Relaxed structures: Ga5Al3P3As5

One point defect at a time was put into Ga5Al3P3As5: Ga-on-Al antisite (next to 3 As and 1 P); Al-on-P antisite (site 2 of 3); Ga interstitial. The perfect cell has 48 atoms. Its lattice was held, and the atoms relaxed.

Ga5Al3P3As5 (P3m1), relaxed in r2SCAN+D4:
{"group": "P3m1", "cell": {"a": 3.929, "c": 25.892}, "sites": [["Al", "1b", "1/3", "2/3", 0.7506], ["Al", "1b", "1/3", "2/3", 0.999], ["Al", "1c", "2/3", "1/3", 0.3748], ["As", "1b", "1/3", "2/3", 0.159], ["As", "1b", "1/3", "2/3", 0.6557], ["As", "1c", "2/3", "1/3", 0.0318], ["As", "1c", "2/3", "1/3", 0.5283], ["As", "1c", "2/3", "1/3", 0.7832], ["Ga", "1b", "1/3", "2/3", 0.2537], ["Ga", "1b", "1/3", "2/3", 0.4952], ["Ga", "1c", "2/3", "1/3", 0.1262], ["Ga", "1c", "2/3", "1/3", 0.6227], ["Ga", "1c", "2/3", "1/3", 0.8778], ["P", "1b", "1/3", "2/3", 0.4038], ["P", "1b", "1/3", "2/3", 0.9073], ["P", "1c", "2/3", "1/3", 0.283]]}

A neutral Ga-on-Al antisite (next to 3 As and 1 P) in Ga5Al3P3As5 (P3m1), 48-atom cell, relaxed in r2SCAN:
{"group": "P31m", "cell": {"a": 6.832, "c": 26.0}, "sites": [["Al", "1a", 0, 0, 0.2494], ["Al", "2b", "1/3", "2/3", 0.0011], ["Al", "2b", "1/3", "2/3", 0.2494], ["Al", "3c", 0, 0.6667, 0.6252], ["As", "1a", 0, 0, 0.3442], ["As", "1a", 0, 0, 0.8411], ["As", "2b", "1/3", "2/3", 0.3442], ["As", "2b", "1/3", "2/3", 0.8411], ["As", "3c", 0, 0.6666, 0.4717], ["As", "3c", 0, 0.6668, 0.9683], ["As", "3c", 0, 0.6668, 0.2168], ["Ga", "1a", 0, 0, 0.0012], ["Ga", "1a", 0, 0, 0.5047], ["Ga", "1a", 0, 0, 0.7464], ["Ga", "2b", "1/3", "2/3", 0.5048], ["Ga", "2b", "1/3", "2/3", 0.7464], ["Ga", "3c", 0, 0.6666, 0.3773], ["Ga", "3c", 0, 0.6668, 0.1221], ["Ga", "3c", 0, 0.6669, 0.8738], ["P", "1a", 0, 0, 0.0927], ["P", "1a", 0, 0, 0.5961], ["P", "2b", "1/3", "2/3", 0.0927], ["P", "2b", "1/3", "2/3", 0.5961], ["P", "3c", 0, 0.6667, 0.7169]]}

A neutral Ga-on-Al antisite (next to 3 As and 1 P) in Ga5Al3P3As5 (P3m1), 48-atom cell, relaxed in PBEsol:
{"group": "P31m", "cell": {"a": 6.821, "c": 25.933}, "sites": [["Al", "1a", 0, 0, 0.2495], ["Al", "2b", "1/3", "2/3", 0.0011], ["Al", "2b", "1/3", "2/3", 0.2494], ["Al", "3c", 0, 0.6667, 0.6252], ["As", "1a", 0, 0, 0.3444], ["As", "1a", 0, 0, 0.8409], ["As", "2b", "1/3", "2/3", 0.3444], ["As", "2b", "1/3", "2/3", 0.841], ["As", "3c", 0, 0.6666, 0.4719], ["As", "3c", 0, 0.6668, 0.2166], ["As", "3c", 0, 0.6672, 0.9682], ["Ga", "1a", 0, 0, 0.0012], ["Ga", "1a", 0, 0, 0.505], ["Ga", "1a", 0, 0, 0.7461], ["Ga", "2b", "1/3", "2/3", 0.505], ["Ga", "2b", "1/3", "2/3", 0.7462], ["Ga", "3c", 0, 0.6666, 0.3774], ["Ga", "3c", 0, 0.6669, 0.1219], ["Ga", "3c", 0, 0.667, 0.8737], ["P", "1a", 0, 0, 0.0927], ["P", "1a", 0, 0, 0.5963], ["P", "2b", "1/3", "2/3", 0.0928], ["P", "2b", "1/3", "2/3", 0.5963], ["P", "3c", 0, 0.6666, 0.717]]}

A neutral Ga-on-Al antisite (next to 3 As and 1 P) in Ga5Al3P3As5 (P3m1), 48-atom cell, relaxed in r2SCAN+D4:
{"group": "P31m", "cell": {"a": 6.805, "c": 25.892}, "sites": [["Al", "1a", 0, 0, 0.2494], ["Al", "2b", "1/3", "2/3", 0.0011], ["Al", "2b", "1/3", "2/3", 0.2494], ["Al", "3c", 0, 0.6667, 0.6252], ["As", "1a", 0, 0, 0.3442], ["As", "1a", 0, 0, 0.8411], ["As", "2b", "1/3", "2/3", 0.3442], ["As", "2b", "1/3", "2/3", 0.8411], ["As", "3c", 0, 0.6666, 0.4717], ["As", "3c", 0, 0.6668, 0.2168], ["As", "3c", 0, 0.6668, 0.9683], ["Ga", "1a", 0, 0, 0.0012], ["Ga", "1a", 0, 0, 0.5048], ["Ga", "1a", 0, 0, 0.7463], ["Ga", "2b", "1/3", "2/3", 0.5048], ["Ga", "2b", "1/3", "2/3", 0.7464], ["Ga", "3c", 0, 0.6666, 0.3773], ["Ga", "3c", 0, 0.6668, 0.1221], ["Ga", "3c", 0, 0.6669, 0.8738], ["P", "1a", 0, 0, 0.0927], ["P", "1a", 0, 0, 0.5961], ["P", "2b", "1/3", "2/3", 0.0927], ["P", "2b", "1/3", "2/3", 0.5962], ["P", "3c", 0, 0.6667, 0.717]]}

A neutral Al-on-P antisite (site 2 of 3) in Ga5Al3P3As5 (P3m1), 48-atom cell, spin-polarized, relaxed in r2SCAN:
{"group": "P31m", "cell": {"a": 6.832, "c": 26.0}, "sites": [["Al", "1a", 0, 0, 0.0019], ["Al", "1a", 0, 0, 0.2488], ["Al", "1a", 0, 0, 0.594], ["Al", "2b", "1/3", "2/3", 0.0016], ["Al", "2b", "1/3", "2/3", 0.2474], ["Al", "3c", 0, 0.6412, 0.6294], ["As", "1a", 0, 0, 0.3432], ["As", "1a", 0, 0, 0.8416], ["As", "2b", "1/3", "2/3", 0.3414], ["As", "2b", "1/3", "2/3", 0.8441], ["As", "3c", 0, 0.6655, 0.4685], ["As", "3c", 0, 0.6673, 0.9694], ["As", "3c", 0, 0.6675, 0.2158], ["Ga", "1a", 0, 0, 0.5016], ["Ga", "1a", 0, 0, 0.7466], ["Ga", "2b", "1/3", "2/3", 0.5018], ["Ga", "2b", "1/3", "2/3", 0.7504], ["Ga", "3c", 0, 0.6635, 0.3747], ["Ga", "3c", 0, 0.6669, 0.1218], ["Ga", "3c", 0, 0.6686, 0.8756], ["P", "1a", 0, 0, 0.0927], ["P", "2b", "1/3", "2/3", 0.0926], ["P", "2b", "1/3", "2/3", 0.5945], ["P", "3c", 0, 0.6616, 0.7201]]}

A neutral Al-on-P antisite (site 2 of 3) in Ga5Al3P3As5 (P3m1), 48-atom cell, spin-polarized, relaxed in PBEsol (doubtful):
{"group": "P31m", "cell": {"a": 6.821, "c": 25.933}, "sites": [["Al", "1a", 0, 0, 0.0018], ["Al", "1a", 0, 0, 0.2491], ["Al", "1a", 0, 0, 0.5942], ["Al", "2b", "1/3", "2/3", 0.0015], ["Al", "2b", "1/3", "2/3", 0.2475], ["Al", "3c", 0, 0.647, 0.6287], ["As", "1a", 0, 0, 0.3438], ["As", "1a", 0, 0, 0.8412], ["As", "2b", "1/3", "2/3", 0.3418], ["As", "2b", "1/3", "2/3", 0.8438], ["As", "3c", 0, 0.6647, 0.4691], ["As", "3c", 0, 0.6673, 0.9692], ["As", "3c", 0, 0.6677, 0.2158], ["Ga", "1a", 0, 0, 0.5012], ["Ga", "1a", 0, 0, 0.7461], ["Ga", "2b", "1/3", "2/3", 0.5031], ["Ga", "2b", "1/3", "2/3", 0.7498], ["Ga", "3c", 0, 0.6633, 0.3751], ["Ga", "3c", 0, 0.6669, 0.1216], ["Ga", "3c", 0, 0.6687, 0.8752], ["P", "1a", 0, 0, 0.0929], ["P", "2b", "1/3", "2/3", 0.0928], ["P", "2b", "1/3", "2/3", 0.5948], ["P", "3c", 0, 0.6618, 0.7198]]}

A neutral Al-on-P antisite (site 2 of 3) in Ga5Al3P3As5 (P3m1), 48-atom cell, spin-polarized, relaxed in r2SCAN+D4:
{"group": "P31m", "cell": {"a": 6.805, "c": 25.892}, "sites": [["Al", "1a", 0, 0, 0.0019], ["Al", "1a", 0, 0, 0.2488], ["Al", "1a", 0, 0, 0.5941], ["Al", "2b", "1/3", "2/3", 0.0015], ["Al", "2b", "1/3", "2/3", 0.2474], ["Al", "3c", 0, 0.6413, 0.6294], ["As", "1a", 0, 0, 0.3433], ["As", "1a", 0, 0, 0.8415], ["As", "2b", "1/3", "2/3", 0.3414], ["As", "2b", "1/3", "2/3", 0.8441], ["As", "3c", 0, 0.6656, 0.4686], ["As", "3c", 0, 0.6673, 0.9694], ["As", "3c", 0, 0.6675, 0.2158], ["Ga", "1a", 0, 0, 0.5017], ["Ga", "1a", 0, 0, 0.7465], ["Ga", "2b", "1/3", "2/3", 0.5018], ["Ga", "2b", "1/3", "2/3", 0.7504], ["Ga", "3c", 0, 0.6635, 0.3748], ["Ga", "3c", 0, 0.6669, 0.1217], ["Ga", "3c", 0, 0.6687, 0.8755], ["P", "1a", 0, 0, 0.0928], ["P", "2b", "1/3", "2/3", 0.0927], ["P", "2b", "1/3", "2/3", 0.5944], ["P", "3c", 0, 0.6616, 0.7202]]}

A neutral Ga interstitial in Ga5Al3P3As5 (P3m1), 48-atom cell, spin-polarized, relaxed in r2SCAN:
{"group": "P31m", "cell": {"a": 6.832, "c": 26.0}, "sites": [["Al", "3c", 0, 0.3334, 0.6268], ["Al", "3c", 0, 0.6555, 0.2474], ["Al", "3c", 0, 0.6667, 0.9992], ["As", "3c", 0, 0.3281, 0.214], ["As", "3c", 0, 0.3314, 0.4748], ["As", "3c", 0, 0.3334, 0.9671], ["As", "3c", 0, 0.6556, 0.3446], ["As", "3c", 0, 0.6667, 0.8408], ["Ga", "1a", 0, 0, 0.2968], ["Ga", "3c", 0, 0.326, 0.3813], ["Ga", "3c", 0, 0.333, 0.1185], ["Ga", "3c", 0, 0.3333, 0.873], ["Ga", "3c", 0, 0.6655, 0.5075], ["Ga", "3c", 0, 0.6667, 0.7465], ["P", "3c", 0, 0.3333, 0.7178], ["P", "3c", 0, 0.6664, 0.5982], ["P", "3c", 0, 0.6665, 0.0906]]}

A neutral Ga interstitial in Ga5Al3P3As5 (P3m1), 48-atom cell, spin-polarized, relaxed in PBEsol:
{"group": "P31m", "cell": {"a": 6.821, "c": 25.933}, "sites": [["Al", "3c", 0, 0.3333, 0.6266], ["Al", "3c", 0, 0.6518, 0.2477], ["Al", "3c", 0, 0.6666, 0.9993], ["As", "3c", 0, 0.3244, 0.214], ["As", "3c", 0, 0.3314, 0.4748], ["As", "3c", 0, 0.3333, 0.9671], ["As", "3c", 0, 0.6535, 0.345], ["As", "3c", 0, 0.6667, 0.8407], ["Ga", "1a", 0, 0, 0.2969], ["Ga", "3c", 0, 0.323, 0.3812], ["Ga", "3c", 0, 0.3325, 0.1183], ["Ga", "3c", 0, 0.3333, 0.8728], ["Ga", "3c", 0, 0.6655, 0.5074], ["Ga", "3c", 0, 0.6667, 0.7462], ["P", "3c", 0, 0.3333, 0.7178], ["P", "3c", 0, 0.6661, 0.091], ["P", "3c", 0, 0.6663, 0.5981]]}

A neutral Ga interstitial in Ga5Al3P3As5 (P3m1), 48-atom cell, spin-polarized, relaxed in r2SCAN+D4:
{"group": "P31m", "cell": {"a": 6.805, "c": 25.892}, "sites": [["Al", "3c", 0, 0.3334, 0.6267], ["Al", "3c", 0, 0.6549, 0.2474], ["Al", "3c", 0, 0.6667, 0.9992], ["As", "3c", 0, 0.3275, 0.214], ["As", "3c", 0, 0.3314, 0.4748], ["As", "3c", 0, 0.3334, 0.9671], ["As", "3c", 0, 0.655, 0.3446], ["As", "3c", 0, 0.6666, 0.8408], ["Ga", "1a", 0, 0, 0.2967], ["Ga", "3c", 0, 0.3255, 0.3813], ["Ga", "3c", 0, 0.333, 0.1185], ["Ga", "3c", 0, 0.3333, 0.873], ["Ga", "3c", 0, 0.6655, 0.5074], ["Ga", "3c", 0, 0.6667, 0.7465], ["P", "3c", 0, 0.3333, 0.7179], ["P", "3c", 0, 0.6664, 0.5981], ["P", "3c", 0, 0.6664, 0.0907]]}
